ZrTi2S4Se2 (P3m1)

This crystal was modelled from ZrSn2S4Se2 (P3m1; itself made from SnS2 by substitution) by replacing Sn by Ti.

We optimised the atoms and lattice with plane-wave PBE+D3(BJ) in GPAW, keeping the symmetry.

Computing times, on virtual CPUs of a shared server
Method | k-points | One run
PBE+D3(BJ) (GPAW) | 9×9×2 | 1.7 min on 2 CPUs
One run is the wall time to compute the 9-atom cell from scratch, at fixed geometry with those k-points, plus any analysis of its bands, orbitals and charges, which differs between methods.

The density of states is a broadened average over interpolated bands, and can be 20% or more from the value at the Fermi level itself. The orbitals' densities at the program's own Fermi level add up to more than the PBE+D3(BJ) density of states. Two such values in three are over 10% too low, and some by half. The formation energy's elemental references include the S8 molecule.

Property | PBE+D3(BJ)
Formation energy (eV/atom) | −1.379
Volume per atom (Å³) | 20.03
Density of states at E_F (states/eV per atom) | 0.18

It has no band gap in PBE+D3(BJ).

{"space_group": "P3m1 (No. 156)", "abc_angstrom": [3.491, 3.491, 17.079], "angles": [90, 90, 120], "sites": [["S", "1b", 0.3333, 0.6667, 0.4254], ["S", "1c", 0.6667, 0.3333, 0.5828], ["S", "1b", 0.3333, 0.6667, 0.744], ["S", "1c", 0.6667, 0.3333, 0.9017], ["Se", "1b", 0.3333, 0.6667, 0.091], ["Se", "1c", 0.6667, 0.3333, 0.2542], ["Zr", "1a", 0, 0, 0.9895], ["Ti", "1a", 0, 0, 0.3479], ["Ti", "1a", 0, 0, 0.6635]]}